CrCu4In (F-43m)

This crystal was built from MnCu4In (F-43m) by replacing Mn by Cr.

Method
Our DFT code relaxed the cell in PBEsol, with our DFT code's soft PAW datasets, plane waves to 420 eV, Gaussian smearing of 0.1 eV. A copy was also relaxed with the machine-learned potential PET-OMat-S, r2SCAN (our DFT code) and LDA (GPAW).

Computing times, on virtual CPUs of a shared AMD EPYC server
Method | k-points | One run
PBEsol (our DFT code) | 9×9×9 | 35 s on 1 CPU
LDA (GPAW) | 9×9×9 | not given
r2SCAN (our DFT code) | 9×9×9 | 30 s on 1 CPU
PET-OMat-S | n/a | under 1 s on 1 CPU
PBEsol+DMFT (w2dynamics) | 16×16×16 | not given
One run is the wall time to compute the 6-atom cell from scratch, at fixed geometry with those k-points, plus any analysis of its bands, orbitals and charges, which differs between methods. DMFT's k-points and times are for primitive cells, which can have fewer atoms, and one run covers its bands and all the iterations of its loop.

The density of states is a broadened average over interpolated bands, and can be 20% or more from the value at the Fermi level itself. Bulk CrCu4In was computed with parallel spins. At its relaxed geometry under PBEsol, the lower of two antiparallel starts ends about 85 meV per magnetic atom higher, and no other order was tried.

Properties
Property | PBEsol | PET-OMat-S | r2SCAN | LDA
Formation energy (eV/atom) | 0.125 | 0.104 | 0.018 | n/a
Spin moment per atom (μB) | 0.60 | n/a | 0.64 | 0.56
Volume per atom (Å³) | 13.40 | 14.05 | 13.74 | 12.85
Bulk modulus (GPa) | 133 | 105 | 127 | n/a
Density of states at E_F (states/eV per atom) | 0.45 | n/a | 0.42 | 0.43
Shear modulus (GPa) | 53 | 48 | 49 | n/a
Debye temperature from elasticity (K) | 347 | 331 | 336 | n/a
Highest phonon at Γ (cm⁻¹) | 345 | 323 | 328 | n/a

It has no band gap in PBEsol. Dynamical mean-field theory (PBEsol+DMFT in w2dynamics; U = 4.5 eV and J = 0.7 eV on Cr d) describes the paramagnet at 600 K. Such results depend on U and J. The paramagnet is a bad metal, in which d electrons of Cr scatter too strongly to form quasiparticles, so it has no mass enhancement. It has unscreened d moments of up to 4.2 μB.

Stability
At 0 K, PBEsol finds no imaginary vibration at the zone centre. In PBEsol it is unstable against its elements.

Structure
The crystal is cubic, F-43m (No. 216), with a = 6.852 Å. Its sites are Cr 4a (0, 0, 0); Cu 16e (0.125, 0.125, 0.625); In 4c (1/4, 1/4, 1/4).